BeCdSn2As4 (I-4)

The starting structure is a calculated one from the Open Quantum Materials Database.

Method
We optimised the atoms and lattice with plane-wave r2SCAN in our DFT code, keeping the symmetry. We then ran the hybrid HSE06 (our DFT code) on the result.

Computing times, on virtual CPUs of a shared AMD EPYC server
Method | k-points | One run
r2SCAN (our DFT code) | 6×6×6 | 76 s on 1 CPU
rSCAN (VASP) | 6×6×6 | not given
HSE06 (our DFT code) | 3×3×3 | 81 s on 1 CPU
Hartree-Fock (our DFT code) | 3×3×3 | 2.5 min on 1 CPU
One run is the wall time to compute the 8-atom cell from scratch, at fixed geometry with those k-points, plus any analysis of its bands, orbitals and charges, which differs between methods.

For the thermal conductivity, force constants were fitted to randomly displaced supercells, with k-meshes of their own, for the phonons' Boltzmann equation with three-phonon, four-phonon and isotope scattering. The crystal is perfect, ordered and at its 0 K volume, and conduction and scattering by electrons are left out. With r2SCAN or PBEsol, half of about 90 measured crystals came within a fifth and nine in ten within a factor of 2, not counting the softest and most anharmonic, for which no value is given. A random alloy can conduct several times less than an ordered one, and tens of times less if its masses differ widely. A learned potential lacks long-range dipole forces, and is typically 10 to 25% from DFT.

Structure
The crystal is tetragonal (I-4). Its primitive cell in POSCAR format:
BeCdSn2As4
1.0
-2.921 2.921 5.8903
2.921 -2.921 5.8903
2.921 2.921 -5.8903
Be As Cd Sn
1 4 1 2
Direct
0 0 0
0.6613 0.1107 0.0013
0.8893 0.8906 0.5507
0.1094 0.66 0.9987
0.34 0.3387 0.4493
0.25 0.75 0.5
0.5 0.5 0
0.75 0.25 0.5

Stability
At 0 K, r2SCAN finds no imaginary vibration at the zone centre.

Properties
Band gap (eV): r2SCAN gives 0.46, HSE06 gives 0.80
Formation energy (eV/atom): r2SCAN gives −0.209
Volume per atom (Å³): r2SCAN gives 25.13
Mean lattice thermal conductivity at 300 K (W/(m K)): r2SCAN gives 12.3

In r2SCAN the gap is direct; the valence edge is mainly As p; the conduction edge is mainly As s, Sn s and As p. Hartree-Fock typically makes a semiconductor's gap 5.9 eV too wide. Hartree-Fock in our DFT code disagrees on the band gap, giving 6.12 eV. Local-orbital LDA in the program GPAW disagrees on the band gap, giving 0.00 eV.